Relaxed structures: Ga5PAs4

In Ga5PAs4, one As atom in 12 (site 1 of 2) was replaced by Si, Ge or Se. All runs used one cell of 30 atoms, in which the atoms and the lattice relaxed.

Ga5PAs4 (Cm), relaxed in r2SCAN:
{"group": "Cm", "cell": {"a": 6.883, "b": 19.882, "c": 3.974, "beta": 125.24}, "sites": [["As", "4b", 0.2496, 0.1986, 0.7496], ["As", "4b", 0.2504, 0.4014, 0.7504], ["Ga", "2a", 0.0127, 0, 0.0127], ["Ga", "4b", 0.4966, 0.0966, 0.9966], ["Ga", "4b", 0.497, 0.2999, 0.997], ["P", "2a", 0.25, 0, 0.7499]]}

Ga5PAs4 (Cm), relaxed in PBEsol:
{"group": "Cm", "cell": {"a": 6.872, "b": 19.849, "c": 3.967, "beta": 125.23}, "sites": [["As", "4b", 0.2496, 0.0985, 0.2496], ["As", "4b", 0.2503, 0.3016, 0.2503], ["Ga", "2a", 0.4867, 0.5, 0.9867], ["Ga", "4b", 0.0032, 0.2002, 0.0031], ["Ga", "4b", 0.0034, 0.4035, 0.0034], ["P", "2a", 0.2503, 0.5, 0.2503]]}

Si substituting for As (site 1 of 2) in Ga5PAs4 (Cm), 1 in 12, relaxed in r2SCAN:
30
Lattice="-3.9775 -0.0007 -5.6299 -7.9143 0.0004 5.6012 1.989 9.9437 2.816" pbc="T T T"
Ga -3.967 0.056 -5.593
Ga -5.95 1.922 -2.852
As -7.944 1.961 -1.425
As -3.962 1.959 -1.422
As -3.967 5.994 -1.414
P -3.965 9.937 -1.412
Ga -7.934 3.975 -0.031
Ga -3.953 3.972 -0.033
Ga -3.962 8.022 -0.025
Ga -7.932 0.005 0.061
Ga -3.955 0.007 0.063
P -9.923 0.001 1.382
P -5.943 0.006 1.391
As -9.93 3.945 1.387
As -5.944 3.938 1.396
As -1.972 3.955 1.4
As -5.951 7.985 1.398
As -1.977 7.985 1.403
Ga -9.835 1.916 2.781
Ga -5.99 1.916 2.804
Ga -9.885 5.957 2.764
Ga -5.944 5.959 2.777
Ga -1.972 5.966 2.789
Si -7.929 1.961 4.206
As -7.923 5.998 4.213
As -3.963 5.993 4.209
Ga -7.902 3.929 5.531
Ga -7.896 8.033 5.58
Ga -3.956 8.027 5.593
As -5.934 7.985 7.031

Si substituting for As (site 1 of 2) in Ga5PAs4 (Cm), 1 in 12, relaxed in PBEsol:
30
Lattice="-3.9708 -0.0009 -5.6216 -7.8966 0.0003 5.5898 1.9859 9.926 2.812" pbc="T T T"
Ga -3.961 0.056 -5.58
Ga -5.939 1.915 -2.849
As -7.929 1.957 -1.426
As -3.952 1.954 -1.423
As -3.958 5.986 -1.412
P -3.956 9.919 -1.413
Ga -7.918 3.968 -0.033
Ga -3.944 3.965 -0.036
Ga -3.954 8.01 -0.026
Ga -7.916 0.006 0.062
Ga -3.946 0.008 0.064
P -9.904 0.001 1.375
P -5.93 0.007 1.385
As -9.911 3.933 1.383
As -5.93 3.927 1.392
As -1.965 3.946 1.397
As -5.94 7.972 1.395
As -1.972 7.973 1.401
Ga -9.813 1.909 2.773
Ga -5.978 1.908 2.799
Ga -9.862 5.944 2.755
Ga -5.932 5.947 2.769
Ga -1.968 5.955 2.783
Si -7.912 1.955 4.197
As -7.906 5.989 4.207
As -3.955 5.985 4.202
Ga -7.884 3.922 5.518
Ga -7.876 8.022 5.569
Ga -3.947 8.016 5.582
As -5.92 7.974 7.021

Ge substituting for As (site 1 of 2) in Ga5PAs4 (Cm), 1 in 12, relaxed in r2SCAN:
30
Lattice="-3.9813 -0.0006 -5.6365 -7.923 0.0004 5.6085 1.9909 9.9536 2.8192" pbc="T T T"
Ga -3.973 0.03 -5.586
Ga -5.956 1.923 -2.855
As -7.949 1.963 -1.426
As -3.969 1.961 -1.421
As -3.97 6.002 -1.417
P -3.973 9.945 -1.409
Ga -7.942 3.98 -0.032
Ga -3.955 3.979 -0.035
Ga -3.968 8.027 -0.022
Ga -7.94 0.003 0.059
Ga -3.958 0.003 0.06
P -5.947 0.001 1.388
As -5.948 3.947 1.392
As -9.937 3.955 1.388
As -1.979 3.961 1.406
As -5.958 7.991 1.4
As -1.979 7.991 1.404
Ga -9.869 1.919 2.767
Ga -5.975 1.918 2.789
Ga -9.895 5.962 2.772
Ga -5.95 5.965 2.782
Ga -1.976 5.974 2.796
Ge -7.939 1.964 4.214
As -7.931 6.012 4.217
As -3.968 6 4.215
P -7.941 9.949 4.203
Ga -7.913 3.96 5.554
Ga -7.904 8.042 5.591
Ga -3.96 8.034 5.601
As -5.94 7.986 7.039

Ge substituting for As (site 1 of 2) in Ga5PAs4 (Cm), 1 in 12, relaxed in PBEsol:
30
Lattice="-3.9748 -0.0008 -5.6286 -7.906 0.0003 5.5978 1.9878 9.9364 2.8155" pbc="T T T"
Ga -3.967 0.029 -5.573
Ga -5.945 1.917 -2.851
As -7.935 1.959 -1.427
As -3.96 1.956 -1.421
As -3.962 5.994 -1.416
P -3.965 9.927 -1.409
Ga -7.926 3.973 -0.034
Ga -3.946 3.973 -0.038
Ga -3.961 8.016 -0.022
Ga -7.924 0.004 0.06
Ga -3.949 0.003 0.061
P -5.934 0.002 1.382
As -9.919 3.944 1.384
As -5.935 3.936 1.389
As -1.973 3.952 1.404
As -5.947 7.979 1.398
As -1.974 7.978 1.401
Ga -9.849 1.911 2.759
Ga -5.963 1.911 2.783
Ga -9.873 5.95 2.764
Ga -5.938 5.953 2.775
Ga -1.972 5.963 2.791
Ge -7.923 1.959 4.205
As -7.914 6.005 4.21
As -3.96 5.992 4.209
P -7.925 9.932 4.192
Ga -7.896 3.955 5.543
Ga -7.885 8.032 5.581
Ga -3.951 8.025 5.591
As -5.927 7.974 7.029

Se substituting for As (site 1 of 2) in Ga5PAs4 (Cm), 1 in 12, relaxed in r2SCAN:
30
Lattice="-3.9945 0.0043 -5.6674 -7.9536 -0.0056 5.6422 1.9984 10.0102 2.8252" pbc="T T T"
P -5.992 0.004 -4.246
Ga -5.972 1.935 -2.863
Ga -2.078 1.941 -2.904
Ga -2.004 6.015 -2.849
Ga -1.996 9.93 -2.715
As -7.968 1.971 -1.422
As -3.997 1.972 -1.399
As -3.992 6.041 -1.428
Ga -7.956 4.015 -0.06
Ga -3.98 4.02 -0.037
Ga -0.001 4.095 0.039
Ga -3.979 8.074 -0.036
Ga -0.008 8.074 -0.019
As -9.935 3.98 1.389
As -5.979 3.987 1.391
As -2.003 3.967 1.416
As -5.972 8.032 1.397
As -1.996 8.031 1.408
Ga -5.89 1.938 2.731
Ga -5.955 6.008 2.793
Ga -1.981 6.005 2.801
Ga -5.961 10 2.864
Ga -1.981 9.996 2.885
Se -7.955 1.968 4.241
As -7.956 6.043 4.21
As -3.974 6.036 4.228
P -7.944 10 4.221
P -3.981 9.997 4.226
Ga -3.958 8.069 5.622
As -5.958 8.023 7.046

Se substituting for As (site 1 of 2) in Ga5PAs4 (Cm), 1 in 12, relaxed in PBEsol:
30
Lattice="-3.9883 0.0031 -5.6578 -7.9386 -0.0039 5.6308 1.9949 9.9941 2.8229" pbc="T T T"
P -5.983 0.004 -4.241
Ga -5.961 1.927 -2.859
Ga -2.072 1.934 -2.894
Ga -2.003 6.004 -2.844
Ga -1.993 9.916 -2.709
As -7.954 1.966 -1.418
As -3.992 1.968 -1.393
As -3.987 6.033 -1.423
Ga -7.94 4.01 -0.063
Ga -3.974 4.014 -0.036
Ga 0 4.083 0.038
Ga -3.971 8.065 -0.036
Ga -0.01 8.063 -0.018
As -9.915 3.972 1.386
As -5.97 3.979 1.39
As -2.001 3.957 1.415
As -5.96 8.02 1.395
As -1.993 8.02 1.408
Ga -5.882 1.932 2.729
Ga -5.944 5.999 2.787
Ga -1.976 5.994 2.794
Ga -5.949 9.984 2.863
Ga -1.979 9.98 2.886
Se -7.941 1.965 4.233
As -7.942 6.036 4.201
As -3.965 6.031 4.22
P -7.928 9.985 4.214
P -3.975 9.981 4.22
Ga -3.949 8.059 5.612
As -5.947 8.013 7.032
